Relaxed structures: Zn8AuP15

A second Au atom was put on P sites at different distances from the first, in Au-doped ZnP2. All runs used one cell of 24 atoms, in which the atoms and the lattice relaxed.

Zn8AuP15 (P1), relaxed in r2SCAN:
24
Lattice="0.0629 7.2698 -0.0282 -1.594 -0.0437 7.5899 8.7143 0.0764 -0.0022" pbc="T T T"
P 6.509 0.193 0.386
P 6.516 3.583 0.609
Zn 7.874 5.525 0.736
P 7.863 1.87 0.767
P 3.025 6.78 1.643
Zn 3.199 4.426 1.708
Zn 4.895 0.767 2.145
P 5.059 3.164 2.235
Zn 0.054 1.798 2.915
P 1.361 3.745 2.937
P 0.041 5.489 2.893
P 1.443 7.14 3.178
P 5.816 3.58 4.293
P 5.765 0.185 4.379
P 7.161 1.871 4.642
Zn 7.179 5.514 4.628
Au 1.78 3.787 5.205
Zn 2.23 6.83 5.417
P 4.207 0.574 5.916
Zn 4.101 3.009 5.972
P -0.625 5.273 6.815
Zn -0.66 1.823 6.854
P 0.613 7.059 7.168
P 0.79 3.643 7.274

Zn8AuP15 (P1), relaxed in PBEsol:
24
Lattice="0.0523 7.2242 -0.0283 -1.5969 -0.0415 7.529 8.6653 0.0636 -0.0159" pbc="T T T"
P 6.453 0.182 0.384
P 6.469 3.558 0.559
P 7.822 1.853 0.739
Zn 7.796 5.489 0.701
P 2.993 6.747 1.629
Zn 3.193 4.419 1.721
Zn 4.869 0.754 2.119
P 5.025 3.126 2.193
Zn 0.054 1.788 2.892
P 1.362 3.723 2.948
P 0.028 5.443 2.857
P 1.422 7.1 3.156
P 5.724 0.168 4.308
P 5.772 3.548 4.251
P 7.124 1.845 4.584
Zn 7.115 5.467 4.564
Au 1.772 3.852 5.216
Zn 2.223 6.662 5.368
P 4.16 0.561 5.844
Zn 4.076 2.962 5.893
Zn -0.671 1.799 6.786
P -0.659 5.258 6.757
P 0.605 7.026 7.092
P 0.72 3.625 7.256

Zn4AuP7 (P1), close pair, relaxed in r2SCAN:
24
Lattice="0.0341 7.2474 -0.2446 -1.5523 -0.2629 7.4986 8.7043 0.0417 0.0415" pbc="T T T"
P 6.563 0.074 0.526
P 6.536 3.444 0.567
Zn 7.88 5.377 0.615
P 7.899 1.781 0.888
Zn 3.038 4.225 1.45
P 2.945 6.657 1.375
Zn 4.828 0.677 2.121
P 5.017 3.079 2.084
P 0.024 5.437 2.757
Zn 0.017 1.777 3.033
P 1.327 3.73 3.026
P 1.436 7.084 2.972
P 5.632 3.644 4.127
P 5.683 0.173 4.363
Zn 7.064 5.519 4.426
Au 3.228 3.907 4.456
P 6.956 1.919 4.676
Zn 2.258 6.447 5.143
P 4.208 0.225 6.004
Au 1.128 3.45 6.422
Zn 3.388 2.382 6.5
P -0.727 5.003 6.459
Zn -0.668 1.563 6.749
P 0.572 6.741 6.808

Zn4AuP7 (P1), close pair, relaxed in PBEsol:
24
Lattice="0.0257 7.1925 -0.264 -1.5485 -0.2818 7.423 8.6646 0.0313 0.0368" pbc="T T T"
P 6.542 0.046 0.525
P 6.507 3.397 0.526
Zn 7.839 5.308 0.577
P 7.878 1.751 0.893
P 2.926 6.581 1.345
Zn 2.999 4.163 1.397
P 4.976 3.031 2.035
Zn 4.808 0.649 2.089
P 0.01 5.391 2.706
P 1.424 7.031 2.938
Zn -0.004 1.752 3.045
P 1.308 3.687 3.01
P 5.599 3.625 4.068
P 5.652 0.166 4.307
Zn 7.019 5.486 4.346
Au 3.23 3.878 4.393
P 6.909 1.913 4.663
Zn 2.232 6.317 5.076
P 4.172 0.177 5.939
Au 1.128 3.438 6.274
Zn 3.359 2.325 6.408
P -0.737 4.94 6.358
Zn -0.631 1.573 6.715
P 0.557 6.679 6.715

Zn4AuP7 (P1), middle pair, relaxed in r2SCAN:
24
Lattice="-0.0689 7.2959 -0.0895 -1.4518 -0.0804 7.4468 8.6935 -0.0812 0.158" pbc="T T T"
P 6.502 0.098 0.513
P 6.468 3.481 0.746
Zn 7.753 5.487 0.766
P 7.835 1.795 0.877
P 2.849 6.831 1.505
Zn 3.14 4.454 1.587
Zn 4.864 0.734 2.195
P 4.98 3.148 2.366
Zn 0.087 1.863 2.836
P 1.278 3.881 2.814
P -0.068 5.588 2.798
P 1.345 7.225 3.086
P 5.763 0.047 4.409
P 5.74 3.436 4.442
P 7.139 1.749 4.669
Zn 7.017 5.408 4.696
Au 1.914 3.803 5.021
Zn 2.093 6.705 5.314
P 4.225 0.402 5.947
Zn 4.015 2.792 6.102
Zn -0.554 1.902 6.647
Au -0.238 4.771 6.721
P 0.396 7.045 6.982
P 1.53 2.968 7.147

Zn4AuP7 (P1), middle pair, relaxed in PBEsol:
24
Lattice="-0.0799 7.2299 -0.079 -1.4376 -0.0674 7.384 8.6318 -0.0939 0.1609" pbc="T T T"
P 6.451 0.08 0.516
P 6.414 3.458 0.738
Zn 7.715 5.436 0.733
P 7.784 1.777 0.869
P 2.821 6.78 1.503
Zn 3.114 4.432 1.568
Zn 4.842 0.718 2.191
P 4.923 3.113 2.349
Zn 0.088 1.853 2.814
P 1.256 3.862 2.784
P -0.108 5.554 2.779
P 1.32 7.17 3.082
P 5.718 0.025 4.375
P 5.682 3.412 4.424
P 7.085 1.73 4.628
Zn 6.973 5.352 4.725
Au 1.897 3.799 4.985
Zn 2.065 6.571 5.277
P 4.17 0.399 5.898
Zn 3.986 2.768 6.052
Zn -0.549 1.919 6.576
Au -0.211 4.706 6.695
P 0.375 7.002 6.928
P 1.562 2.908 7.101

Zn4AuP7 (P1), far pair, relaxed in r2SCAN:
24
Lattice="0.1357 7.2382 -0.0833 -1.875 -0.1141 7.6707 8.8541 0.1615 -0.299" pbc="T T T"
P 6.675 0.287 0.092
P 6.657 3.687 0.332
P 8.014 1.961 0.489
Zn 8.078 5.607 0.594
P 3.325 6.859 1.28
Zn 3.226 4.507 1.608
Zn 5.047 0.861 1.797
P 5.143 3.227 1.937
Au 1.559 6.904 2.805
Zn -0.071 1.816 3.023
P 1.454 3.695 3.03
P -0.088 5.317 3.179
P 5.768 3.552 4.044
P 5.686 0.181 4.099
P 7.101 1.851 4.423
Zn 7.066 5.461 4.474
Au 1.594 3.721 5.322
Zn 2.044 6.766 5.342
P 4.088 0.543 5.662
Zn 4.016 2.976 5.692
Zn -0.94 1.777 6.939
P -0.928 5.264 6.942
P 0.417 7 7.036
P 0.447 3.607 7.319

Zn4AuP7 (P1), far pair, relaxed in PBEsol:
24
Lattice="0.1244 7.1968 -0.0794 -1.8733 -0.107 7.6186 8.782 0.1478 -0.3126" pbc="T T T"
P 6.616 0.276 0.083
P 6.604 3.666 0.303
P 7.964 1.945 0.479
Zn 7.992 5.575 0.62
P 3.288 6.839 1.273
Zn 3.214 4.51 1.582
Zn 5.022 0.859 1.778
P 5.095 3.203 1.903
Au 1.524 6.818 2.774
Zn -0.068 1.758 3.019
P 1.447 3.631 2.958
P -0.102 5.233 3.21
P 5.627 0.171 4.046
P 5.702 3.519 4.015
P 7.046 1.831 4.39
Zn 6.959 5.421 4.461
Au 1.577 3.784 5.248
Zn 2.004 6.607 5.306
P 4.018 0.529 5.602
Zn 3.955 2.948 5.629
Zn -0.932 1.805 6.896
P -0.974 5.278 6.926
P 0.391 6.996 6.98
P 0.43 3.647 7.24
